Tetragonal SrPb2SnO from first principles

SrPb2SnO was derived from Ba3SnO (Pm-3m) by replacing 33.3% of the Ba by Sr in an ordered pattern, then replacing Ba by Pb.

We optimised the atoms and lattice with plane-wave r2SCAN in our DFT code, keeping the symmetry. For comparison we relaxed it with the hybrid HSE06 (our DFT code), PBEsol (our DFT code) and the machine-learned potential MACE-MPA-0.

Computing times, on virtual CPUs of a shared AMD EPYC server
Method | k-points | One run
r2SCAN (our DFT code) | 7×7×7 | 28 s on 1 CPU
r2SCAN (VASP) | 7×7×7 | not given
PBEsol (our DFT code) | 7×7×7 | 18 s on 1 CPU
SCAN+rVV10 (VASP) | 7×7×7 | not given
LAK (VASP) | 7×7×7 | not given
HSE06 (our DFT code) | 7×7×7 | 39 s on 4 CPUs
MACE-MPA-0 | n/a | under 1 s on 1 CPU
One run is the wall time to compute the 5-atom cell from scratch, at fixed geometry with those k-points, plus any analysis of its bands, orbitals and charges, which differs between methods.

A machine-learned potential finds that this structure, once disturbed, distorts and gains at least 27 meV per atom. HSE06 tends to make a metal's bands too wide and its moments too large, so a GGA is often nearer to measurement. The density of states is a broadened average over interpolated bands, and can be 20% or more from the value at the Fermi level itself.

Tetragonal, P4/mmm (No. 123), with a = 5.110 Å, c = 4.924 Å
O 1d (1/2, 1/2, 1/2)
Sn 1a (0, 0, 0)
Sr 1c (1/2, 1/2, 0)
Pb 2e (0, 1/2, 1/2)

Property | r2SCAN | HSE06 | PBEsol | MACE-MPA-0
Formation energy (eV/atom) | −0.866 | −0.738 | −0.832 | −0.847
Volume per atom (Å³) | 25.72 | 25.60 | 24.95 | 25.88
Bulk modulus (GPa) | n/a | 55 | 57 | 54
Density of states at E_F (states/eV per atom) | 0.19 | 0.18 | 0.21 | n/a
Shear modulus (GPa) | n/a | 30 | 31 | 22
Debye temperature from elasticity (K) | n/a | 215 | 216 | 185
Highest phonon at Γ (cm⁻¹) | 331 | 329 | n/a | 305

It has no band gap in r2SCAN, and the states at the Fermi level are mainly Pb p and Sn p. It has none in HSE06 either. With 9×9×9 k-points in place of 7×7×7, r2SCAN gives a density of states at E_F of 0.15 states/eV per atom.

At 0 K, r2SCAN finds it unstable, with imaginary vibration at the zone centre (down to 113i cm⁻¹).